Relaxed structures: Pt3PdGeSi3

In Pt3PdGeSi3, every Pt atom was replaced by Ni or Ir. Each began in the structure of Pt3PdGeSi3, and the atoms and the lattice relaxed within its symmetry.

Pt3PdGeSi3 (Pm), relaxed in LDA (VASP):
{"group": "Pm", "cell": {"a": 5.58, "b": 3.589, "c": 5.972, "beta": 90.16}, "sites": [["Ge", "1b", 0.3186, 0.5, 0.913], ["Pd", "1a", 0.9966, 0, 0.8069], ["Pt", "1a", 0.5083, 0, 0.6852], ["Pt", "1b", 0.5012, 0.5, 0.3094], ["Pt", "1b", 0.9957, 0.5, 0.1987], ["Si", "1a", 0.1813, 0, 0.4186], ["Si", "1a", 0.6814, 0, 0.084], ["Si", "1b", 0.8171, 0.5, 0.5841]]}

Ni3PdGeSi3 (Pm), held on the lattice of Pt3PdGeSi3, relaxed in LDA (VASP):
{"group": "Pm", "cell": {"a": 5.58, "b": 3.589, "c": 5.973, "beta": 90.16}, "sites": [["Ge", "1b", 0.3232, 0.5, 0.9193], ["Ni", "1a", 0.501, 0, 0.6747], ["Ni", "1b", 0.5013, 0.5, 0.3028], ["Ni", "1b", 0.9998, 0.5, 0.2122], ["Pd", "1a", 0.9856, 0, 0.8041], ["Si", "1a", 0.1984, 0, 0.4067], ["Si", "1a", 0.6954, 0, 0.1079], ["Si", "1b", 0.7954, 0.5, 0.5723]]}
